Relaxed structures: Pb4SnTe5

One point defect at a time was put into Pb4SnTe5: Pb vacancy (site 1 of 2); Cu interstitial. The perfect cell has 30 atoms. Its lattice was held, and the atoms relaxed.

A neutral Pb vacancy (site 1 of 2) in Pb4SnTe5 (Immm), 30-atom cell, relaxed in r2SCAN:
29
Lattice="4.5979 6.5024 0 9.1958 -6.5024 0 -2.299 -3.2512 -11.4985" pbc="T T T"
Sn 4.576 -3.281 -11.487
Sn 0.022 -3.222 -11.487
Te 4.598 0 -11.49
Sn 9.196 -3.251 -11.416
Te 2.299 -3.251 -9.343
Te 6.94 -3.256 -9.34
Te 11.452 -3.246 -9.34
Pb 6.927 -0.102 -9.187
Pb 2.269 0.102 -9.187
Pb 9.196 -3.251 -6.971
Pb 4.574 -3.283 -6.902
Te 4.598 0 -6.87
Pb 4.622 3.283 -6.902
Te 9.2 -6.492 -6.838
Te 9.192 -0.01 -6.838
Te 2.299 -3.251 -4.699
Te 6.882 -3.254 -4.663
Pb 2.221 -0.011 -4.673
Pb 6.974 0.011 -4.673
Te 2.313 3.254 -4.663
Pb 6.897 -6.502 -4.641
Pb 9.196 -3.251 -2.269
Te 9.197 -6.496 -2.174
Pb 4.694 -3.249 -2.22
Te 9.195 -0.006 -2.174
Pb 4.502 3.249 -2.22
Te 4.598 0 -2.108
Te 6.923 -3.274 -0.003
Te 11.468 -3.229 -0.003

A neutral Pb vacancy (site 1 of 2) in Pb4SnTe5 (Immm), 30-atom cell, relaxed in PBEsol:
29
Lattice="4.5324 6.4128 0 9.0648 -6.4128 0 -2.2662 -3.2064 -11.3406" pbc="T T T"
Te 4.57 -6.428 -11.326
Te 9.027 -6.397 -11.326
Sn 0.008 -3.177 -11.329
Sn 4.525 -3.236 -11.329
Sn 9.065 -3.206 -11.282
Te 4.532 0 -11.332
Te 2.266 -3.206 -9.201
Te 6.815 -3.235 -9.196
Te 11.314 -3.178 -9.196
Pb 6.829 -0.098 -9.057
Pb 2.236 0.098 -9.057
Pb 9.065 -3.206 -6.878
Te 9.057 -6.403 -6.755
Pb 4.514 -3.235 -6.834
Te 4.532 0 -6.768
Te 9.073 -0.01 -6.755
Pb 4.551 3.236 -6.834
Pb 6.799 -6.413 -4.559
Te 2.266 -3.206 -4.599
Te 6.792 -3.208 -4.596
Pb 2.199 -0.013 -4.587
Pb 6.865 0.013 -4.587
Te 2.273 3.208 -4.596
Pb 9.065 -3.206 -2.259
Pb 4.617 -3.197 -2.206
Pb 4.448 3.197 -2.206
Te 9.06 -6.409 -2.148
Te 4.532 0 -2.116
Te 9.07 -0.004 -2.148

A neutral Cu interstitial in Pb4SnTe5 (Immm), 30-atom cell, relaxed in r2SCAN:
31
Lattice="4.5979 6.5024 0 9.1958 -6.5024 0 -2.299 -3.2512 -11.4985" pbc="T T T"
Te 4.578 -6.561 -11.464
Sn 9.23 -3.129 -11.496
Te 0.036 -0.054 -11.473
Sn 4.561 -3.118 -11.449
Te 6.883 -3.25 -9.326
Te 2.267 -3.241 -9.274
Te 2.324 3.258 -9.325
Pb 6.929 -6.444 -9.168
Pb 2.329 0.061 -9.153
Pb 6.856 0.065 -9.222
Pb 9.198 -3.148 -7.111
Pb 4.634 -3.23 -6.943
Te 4.628 -0.008 -6.904
Te 9.154 0.016 -6.926
Pb 4.593 3.266 -6.898
Te 9.195 -6.492 -6.821
Cu 9.16 -4.947 -4.587
Te 2.303 -3.352 -4.64
Te 6.949 -3.358 -4.636
Te 2.21 3.119 -4.635
Pb 6.692 -6.65 -4.544
Pb 2.475 -0.157 -4.542
Pb 6.93 -0.051 -4.541
Te 9.192 -6.483 -2.329
Pb 4.629 -3.229 -2.278
Pb 4.593 3.276 -2.331
Te 4.633 -0.006 -2.212
Te 9.149 0.024 -2.204
Pb 9.202 -3.142 -2.112
Sn 2.342 0.124 -0.008
Te 6.865 3.202 -0.024

A neutral Cu interstitial in Pb4SnTe5 (Immm), 30-atom cell, relaxed in PBEsol:
31
Lattice="4.5324 6.4128 0 9.0648 -6.4128 0 -2.2662 -3.2064 -11.3406" pbc="T T T"
Te 4.512 -6.397 -11.296
Sn 4.492 -3.148 -11.3
Te 0.047 0.017 -11.305
Te 6.786 -3.183 -9.202
Te 2.304 3.234 -9.199
Pb 6.822 -6.373 -9.053
Te 2.238 -3.177 -9.141
Pb 6.753 0.042 -9.102
Pb 2.297 0.043 -9.029
Pb 9.067 -3.127 -7.012
Pb 4.555 -3.201 -6.864
Te 4.573 0.002 -6.788
Te 9.024 0.025 -6.822
Pb 4.519 3.203 -6.822
Te 9.067 -6.399 -6.717
Te 2.277 -3.313 -4.576
Te 6.85 -3.304 -4.57
Te 2.189 3.081 -4.569
Pb 6.604 -6.569 -4.488
Cu 9.036 -4.866 -4.514
Pb 2.427 -0.176 -4.487
Pb 6.832 -0.076 -4.486
Te 9.068 -6.375 -2.27
Pb 4.551 -3.183 -2.255
Pb 4.522 3.221 -2.3
Te 4.572 0.02 -2.176
Te 9.024 0.05 -2.152
Pb 9.068 -3.101 -2.091
Sn 2.298 0.056 -0.028
Sn 11.354 0.055 -0.011
Te 6.769 3.227 -0.021
